Computed properties of Sb4SeTe5 (R3m)

The starting structure is that of Sb2Te3 (R-3m), with 1/6 of the Te replaced by Se in one ordered arrangement.

VASP relaxed the cell in r2SCAN+D3(BJ), with PBE PAW potentials (Se, Sb, Te), a 450 eV cutoff, Gaussian smearing of 0.02 eV. A copy was also relaxed with the machine-learned potential PET-MAD-S 1.6+D3(BJ).

Computing times, on virtual CPUs of a shared Intel Xeon server
Method | k-points | One run
r2SCAN+D3(BJ) (VASP) | 7×7×7 | 4.8 min on 4 CPUs
r2SCAN+D4 (VASP) | 7×7×7 | 26 min on 2 CPUs
PET-MAD-S 1.6+D3(BJ) | n/a | under 1 s on 1 CPU
One run is the wall time to compute the 10-atom cell from scratch, at fixed geometry with those k-points, plus any analysis of its bands, orbitals and charges, which differs between methods.

The crystal is trigonal (R3m). Its primitive cell in extended XYZ format, in Å:
10
Lattice="-2.1198 3.6716 0 2.1198 3.6716 0 0 2.4477 -20.3138" pbc="T T T"
Se 0 2.448 -13.724
Sb 0 7.343 -18.226
Sb 0 7.343 -12.296
Sb 0 2.448 -8.308
Sb 0 2.448 -1.897
Te 0 4.895 -3.619
Te 0 7.343 -6.584
Te 0 2.448 -20.236
Te 0 4.895 -16.519
Te 0 4.895 -10.318

Method | Formation energy (eV/atom) | Bulk modulus (GPa)
r2SCAN+D3(BJ) | −0.149 | n/a
PET-MAD-S 1.6+D3(BJ) | −0.169 | 34

At 0 K, PET-MAD-S 1.6+D3(BJ) finds no imaginary vibration in a supercell of 40 atoms.